Computed properties of NaSrCoH6 (F-43m)

The starting structure is a calculated one, made by putting other elements into a structure from the Materials Project or the Crystallography Open Database and relaxing it with the learned potential PET-OMat.

How was it computed?
Structure relaxed by HSE06 in the program VASP. Also run on that structure: RPA@r2SCAN (VASP). Relaxed separately: r2SCAN (VASP).

Computing times, on virtual CPUs of a shared Intel Xeon server
Method | k-points | One run
HSE06 (VASP) | 5×5×5 | not given
r2SCAN (VASP) | 7×7×7 | not given
TASK (GPAW) | 7×7×7 | 62 s on 2 CPUs
SCAN (GPAW) | 7×7×7 | 71 s on 2 CPUs
B3PW91 (VASP) | 4×4×4 | not given
RPA@r2SCAN (VASP) | n/a | not given
HSE06+BSE (VASP) | 7×7×7 | not given
PBEsol+DMFT (w2dynamics) | 14×14×14 | not given
One run is the wall time to compute the 9-atom cell from scratch, at fixed geometry with those k-points, plus any analysis of its bands, orbitals and charges, which differs between methods. Semilocal runs correct the energies, forces and stresses of HSE06 (VASP) for a coarse k-mesh, and a single run's time leaves them out. The time of a method with +BSE in its name includes its semilocal bands and screening, but not the run whose gap it borrows. The RPA's time for a cell covers about twenty starts of its program, on the primitive cell and several k-meshes, which count as one run. DMFT's k-points and times are for primitive cells, which can have fewer atoms, and one run covers its bands and all the iterations of its loop.

The properties listed below are for a state with no moment on Co. The RPA's numerical error is about 5 meV per atom in a crystal with a clear gap and 15 in one without, or at times three times that, so it doesn't resolve smaller differences. Its formation energies count from magnetic elements whose own energies can be 0.1 to 0.2 eV per atom off.

What does the calculation predict?
Property | HSE06 | r2SCAN | RPA@r2SCAN
Band gap (eV) | 4.48 | 2.47 | n/a
Formation energy (eV/atom) | −0.466 | −0.484 | −0.409
Volume per atom (Å³) | 10.52 | 10.49 | n/a
Harmonic-mean electron mass (m_e) | 0.754 | 0.754 | n/a

In HSE06 the gap is direct. Dynamical mean-field theory (PBEsol+DMFT in w2dynamics; U = 7.3 eV and J = 0.88 eV on Co d) describes the paramagnet at 600 K. Such results depend on U and J, and a gap is typically 0.6 eV off. The paramagnet is an insulator, whose states are 96% Co d just below the gap and 39% just above. It has a gap of about 2.1 eV and no large unscreened d moment. Excitons were added by the Bethe-Salpeter equation (HSE06+BSE, in VASP), on r2SCAN bands moved rigidly to the gap of HSE06. In tests, such excitons' binding energies lay 10 to 90% above those of published calculations. The ions are held still. In a polar crystal their screening weakens the real binding, at times severalfold if it is well under 1 eV. In HSE06+BSE, the lowest direct exciton's binding energy is 1.92 eV. The binding energy counts from the smallest direct gap, and that exciton is dark or weak.

What is known of its stability?
At 0 K, PBEsol in the program GPAW finds no imaginary vibration at the zone centre.

Where are the atoms?
The crystal is cubic (F-43m). Its primitive cell in extended XYZ format, in Å:
9
Lattice="0 3.6179 3.6179 3.6179 0 3.6179 3.6179 3.6179 0" pbc="T T T"
H 3.885 5.427 5.427
H 5.427 5.427 6.968
H 6.968 5.427 5.427
H 5.427 5.427 3.885
H 5.427 3.885 5.427
H 5.427 6.968 5.427
Na 0 0 0
Co 5.427 5.427 5.427
Sr 3.618 3.618 3.618